Trigonal Sr3NiRhO6 from first principles

The starting structure is Materials Project mp-510070.

Method
VASP relaxed the atoms and the lattice in PBE+U, with PBE PAW potentials (O, Ni_pv, Sr_sv, Rh_pv), a 520 eV cutoff, Gaussian smearing of 0.05 eV, U = 6.2 eV on Ni d and 4×4×4 k-points along the computed cell's own vectors. r2SCAN was run once at that geometry, with no U, from the same starting spins. The spins are collinear and spin–orbit coupling is left out, so no moment has an orbital part. An atom's moment is the part within a sphere round it, so the atoms' moments needn't add up to the cell's. In a test, such moments on V to Ni lay typically 0.2 to 0.4 μB from measured ordered moments. In a test, a search of spin orders like the one below ended with antiparallel spins for three in four known antiferromagnets, and with parallel ones for seven in eight ferromagnets.

Computing times, on virtual CPUs of a shared Intel Xeon server
Method | k-points | Work | Runs | Total CPU time
PBE+U (VASP) | 4×4×4 | 1 cell of 22 atoms, relaxed | 14 | 11 h
r2SCAN (VASP) | 4×4×4 | 1 cell of 22 atoms, fixed geometry | 1 | 74 min
A total includes any relaxation, mostly from another method's geometry, and further runs for band edges, spin states, other properties or references, whose cells and meshes can differ.

In a metal, r2SCAN tends to overstate moments. The PBE+U formation energy is against the pure elements, each relaxed by the same method but with no U on Ni. It includes the fitted corrections of Wang et al. (2021) that the Materials Project uses: −0.687 eV for each O and −2.541 eV for each Ni. In a test on known compounds, such values lay typically 0.05 eV per atom from measured enthalpies, and over 0.18 in one case of ten. It doesn't show whether the crystal is stable against other compounds.

Structure
The crystal is trigonal (R-3c). Its 22-atom cell in JSON:
{"lattice_angstrom": [[4.8368, 2.7925, 3.7223], [-4.8368, 2.7925, 3.7223], [0.0, -5.5851, 3.7223]], "species": ["O", "O", "O", "O", "O", "O", "O", "O", "O", "O", "O", "O", "Ni", "Ni", "Sr", "Sr", "Sr", "Sr", "Sr", "Sr", "Rh", "Rh"], "fractional": [[0.7872, 0.4647, 0.5888], [0.5888, 0.7872, 0.4647], [0.4647, 0.5888, 0.7872], [0.0353, 0.7128, 0.9112], [0.9112, 0.0353, 0.7128], [0.7128, 0.9112, 0.0353], [0.2128, 0.5353, 0.4112], [0.4112, 0.2128, 0.5353], [0.5353, 0.4112, 0.2128], [0.9647, 0.2872, 0.0888], [0.0888, 0.9647, 0.2872], [0.2872, 0.0888, 0.9647], [0.75, 0.75, 0.75], [0.25, 0.25, 0.25], [0.1149, 0.3851, 0.75], [0.75, 0.1149, 0.3851], [0.3851, 0.75, 0.1149], [0.8851, 0.6149, 0.25], [0.25, 0.8851, 0.6149], [0.6149, 0.25, 0.8851], [0.5, 0.5, 0.5], [0.0, 0.0, 0.0]]}

Spin moments in μB, in the same order of atoms:
PBE+U: −0.03 −0.03 −0.03 −0.02 −0.02 −0.02 −0.03 −0.03 −0.03 −0.02 −0.02 −0.02 1.76 1.76 0.00 0.00 0.00 0.00 0.00 0.00 −0.57 −0.57
r2SCAN: 0.06 0.06 0.06 0.01 0.01 0.01 0.06 0.06 0.06 0.01 0.01 0.01 1.59 1.59 0.00 0.00 0.00 0.00 0.00 0.00 0.40 −0.49

Results
Net spin moment of the 22-atom cell: PBE+U gives 2.00 μB, r2SCAN gives 3.58 μB
Formation energy: PBE+U gives −2.320 eV/atom
Volume: PBE+U gives 13.71 Å³ per atom

In PBE+U the state given has antiparallel spins that don't cancel, and no gap or one of under 0.1 eV. Its spins started with sizes of 3 μB on Ni and 1 μB on Rh. The crystal was first relaxed from a start with parallel spins, and two other patterns of signs were then tried at that geometry. The lower lay 29 meV per atom of Ni or Rh below the first state, so it was relaxed in its turn and is the one given. The first had parallel spins, with a net moment of 5.99 μB for this cell. An order that wasn't tried may lie lower. The relaxation kept the symmetry of the atoms and their starting spins. Any distortions of under 0.02 Å were then averaged out. r2SCAN reached another spin state than PBE+U did.

Experiment
The measured lattice constant a is 9.588 Å (Mohapatra et al., 2007; one of 2 reports), while PBE+U gives 9.674 Å. The measured lattice constant c is 11.061 Å (Mohapatra et al., 2007; one of 2 reports), while PBE+U gives 11.167 Å.